Relaxed structures: Sn2Ge9Si

In Sn2Ge9Si, every Ge atom was replaced by C or Pb. Each began in the structure of Sn2Ge9Si, and the atoms and the lattice relaxed within its symmetry.

Sn2Ge9Si (P3m1), relaxed in PBEsol:
{"group": "P3m1", "cell": {"a": 4.11, "c": 20.09}, "sites": [["Ge", "1a", 0, 0, 0.3364], ["Ge", "1a", 0, 0, 0.6963], ["Ge", "1b", "1/3", "2/3", 0.3747], ["Ge", "1b", "1/3", "2/3", 0.4972], ["Ge", "1b", "1/3", "2/3", 0.8781], ["Ge", "1b", "1/3", "2/3", 0.9992], ["Ge", "1c", "2/3", "1/3", 0.1812], ["Ge", "1c", "2/3", "1/3", 0.5351], ["Ge", "1c", "2/3", "1/3", 0.6578], ["Si", "1a", 0, 0, 0.2168], ["Sn", "1a", 0, 0, 0.8279], ["Sn", "1c", "2/3", "1/3", 0.0493]]}

Sn2C9Si (P3m1), unstable to distortion according to a learned potential, relaxed in r2SCAN:
{"group": "P3m1", "cell": {"a": 2.854, "c": 16.648}, "sites": [["C", "1a", 0, 0, 0.3747], ["C", "1a", 0, 0, 0.6475], ["C", "1b", "1/3", "2/3", 0.4053], ["C", "1b", "1/3", "2/3", 0.4966], ["C", "1b", "1/3", "2/3", 0.8739], ["C", "1b", "1/3", "2/3", 0.9502], ["C", "1c", "2/3", "1/3", 0.2211], ["C", "1c", "2/3", "1/3", 0.5277], ["C", "1c", "2/3", "1/3", 0.6202], ["Si", "1a", 0, 0, 0.2595], ["Sn", "1a", 0, 0, 0.7889], ["Sn", "1c", "2/3", "1/3", 0.0844]]}

Sn2C9Si (P3m1), unstable to distortion according to a learned potential, relaxed in HISS:
{"group": "P3m1", "cell": {"a": 2.826, "c": 16.683}, "sites": [["C", "1a", 0, 0, 0.3777], ["C", "1a", 0, 0, 0.6472], ["C", "1b", "1/3", "2/3", 0.4073], ["C", "1b", "1/3", "2/3", 0.4982], ["C", "1b", "1/3", "2/3", 0.8656], ["C", "1b", "1/3", "2/3", 0.9411], ["C", "1c", "2/3", "1/3", 0.2245], ["C", "1c", "2/3", "1/3", 0.5284], ["C", "1c", "2/3", "1/3", 0.6201], ["Si", "1a", 0, 0, 0.2634], ["Sn", "1a", 0, 0, 0.7845], ["Sn", "1c", "2/3", "1/3", 0.092]]}

Sn2C9Si (P3m1), unstable to distortion according to a learned potential, relaxed in HSE06:
{"group": "P3m1", "cell": {"a": 2.841, "c": 16.764}, "sites": [["C", "1a", 0, 0, 0.3773], ["C", "1a", 0, 0, 0.6466], ["C", "1b", "1/3", "2/3", 0.4071], ["C", "1b", "1/3", "2/3", 0.4978], ["C", "1b", "1/3", "2/3", 0.8672], ["C", "1b", "1/3", "2/3", 0.9429], ["C", "1c", "2/3", "1/3", 0.2241], ["C", "1c", "2/3", "1/3", 0.5281], ["C", "1c", "2/3", "1/3", 0.6198], ["Si", "1a", 0, 0, 0.2631], ["Sn", "1a", 0, 0, 0.785], ["Sn", "1c", "2/3", "1/3", 0.091]]}

Sn2Pb9Si (P3m1), unstable to distortion according to a learned potential, relaxed in r2SCAN:
{"group": "P3m1", "cell": {"a": 4.784, "c": 23.537}, "sites": [["Pb", "1a", 0, 0, 0.3184], ["Pb", "1a", 0, 0, 0.7141], ["Pb", "1b", "1/3", "2/3", 0.0074], ["Pb", "1b", "1/3", "2/3", 0.3665], ["Pb", "1b", "1/3", "2/3", 0.4933], ["Pb", "1b", "1/3", "2/3", 0.8792], ["Pb", "1c", "2/3", "1/3", 0.1732], ["Pb", "1c", "2/3", "1/3", 0.5403], ["Pb", "1c", "2/3", "1/3", 0.6673], ["Si", "1a", 0, 0, 0.2045], ["Sn", "1a", 0, 0, 0.8382], ["Sn", "1c", "2/3", "1/3", 0.0477]]}

Sn2Pb9Si (P3m1), unstable to distortion according to a learned potential, relaxed in HISS:
{"group": "P3m1", "cell": {"a": 4.729, "c": 23.349}, "sites": [["Pb", "1a", 0, 0, 0.3191], ["Pb", "1a", 0, 0, 0.714], ["Pb", "1b", "1/3", "2/3", 0.0067], ["Pb", "1b", "1/3", "2/3", 0.367], ["Pb", "1b", "1/3", "2/3", 0.4933], ["Pb", "1b", "1/3", "2/3", 0.8792], ["Pb", "1c", "2/3", "1/3", 0.1726], ["Pb", "1c", "2/3", "1/3", 0.5404], ["Pb", "1c", "2/3", "1/3", 0.6669], ["Si", "1a", 0, 0, 0.2052], ["Sn", "1a", 0, 0, 0.8379], ["Sn", "1c", "2/3", "1/3", 0.0476]]}

Sn2Pb9Si (P3m1), unstable to distortion according to a learned potential, relaxed in HSE06:
{"group": "P3m1", "cell": {"a": 4.77, "c": 23.526}, "sites": [["Pb", "1a", 0, 0, 0.3186], ["Pb", "1a", 0, 0, 0.7142], ["Pb", "1b", "1/3", "2/3", 0.007], ["Pb", "1b", "1/3", "2/3", 0.3669], ["Pb", "1b", "1/3", "2/3", 0.4933], ["Pb", "1b", "1/3", "2/3", 0.8792], ["Pb", "1c", "2/3", "1/3", 0.1728], ["Pb", "1c", "2/3", "1/3", 0.5403], ["Pb", "1c", "2/3", "1/3", 0.6671], ["Si", "1a", 0, 0, 0.2049], ["Sn", "1a", 0, 0, 0.8381], ["Sn", "1c", "2/3", "1/3", 0.0476]]}
